Relaxed structures: CoAuAs2S2

Biaxial strain was applied to CoAuAs2S2 in the (010) plane. Positive strain is tensile. Indices refer to the conventional cell of the ordered crystal (P21). The atoms and the rest of the lattice relaxed, so that the only stress is the imposed one.

CoAuAs2S2 (P21), -3% biaxial strain in the (010) plane, relaxed in PBE (VASP):
{"group": "P2_1", "cell": {"a": 5.701, "b": 6.084, "c": 5.785, "beta": 90.09}, "sites": [["As", "2a", 0.122, 0.1292, 0.0941], ["As", "2a", 0.3557, 0.3959, 0.6399], ["Au", "2a", 0.2445, 0.0045, 0.5009], ["Co", "2a", 0.2557, 0.5037, 0.0068], ["S", "2a", 0.1557, 0.594, 0.3674], ["S", "2a", 0.3742, 0.8726, 0.9086]]}

CoAuAs2S2 (P21), -1.5% biaxial strain in the (010) plane, relaxed in PBE (VASP):
{"group": "P2_1", "cell": {"a": 5.789, "b": 5.992, "c": 5.874, "beta": 90.09}, "sites": [["As", "2a", 0.1214, 0.1289, 0.0929], ["As", "2a", 0.3557, 0.3969, 0.6395], ["Au", "2a", 0.2447, 0.0035, 0.499], ["Co", "2a", 0.2553, 0.5042, 0.0054], ["S", "2a", 0.1546, 0.594, 0.3661], ["S", "2a", 0.3746, 0.8725, 0.9108]]}

CoAuAs2S2 (P21), +1.5% biaxial strain in the (010) plane, relaxed in PBE (VASP):
{"group": "P2_1", "cell": {"a": 5.965, "b": 5.849, "c": 6.053, "beta": 90.09}, "sites": [["As", "2a", 0.1206, 0.1276, 0.0896], ["As", "2a", 0.3544, 0.3985, 0.6375], ["Au", "2a", 0.246, 0.0019, 0.4945], ["Co", "2a", 0.2538, 0.5042, 0.003], ["S", "2a", 0.1536, 0.5945, 0.3652], ["S", "2a", 0.3743, 0.8732, 0.9153]]}

CoAuAs2S2 (P21), +3% biaxial strain in the (010) plane, relaxed in PBE (VASP):
{"group": "P2_1", "cell": {"a": 6.053, "b": 5.793, "c": 6.142, "beta": 90.09}, "sites": [["As", "2a", 0.1203, 0.1266, 0.0873], ["As", "2a", 0.3534, 0.3995, 0.636], ["Au", "2a", 0.247, 0.0016, 0.4917], ["Co", "2a", 0.2528, 0.504, 0.0017], ["S", "2a", 0.1537, 0.5951, 0.3653], ["S", "2a", 0.3736, 0.8733, 0.9176]]}

CoAuAs2S2 (P21), +3% biaxial strain in the (010) plane, other dimensions held, relaxed in PBE (VASP):
{"group": "P2_1", "cell": {"a": 6.053, "b": 5.914, "c": 6.142, "beta": 90.09}, "sites": [["As", "2a", 0.1216, 0.1263, 0.0871], ["As", "2a", 0.3529, 0.3996, 0.6351], ["Au", "2a", 0.2473, 0.0035, 0.4917], ["Co", "2a", 0.2522, 0.503, 0.0013], ["S", "2a", 0.154, 0.5949, 0.3666], ["S", "2a", 0.3727, 0.8727, 0.9176]]}
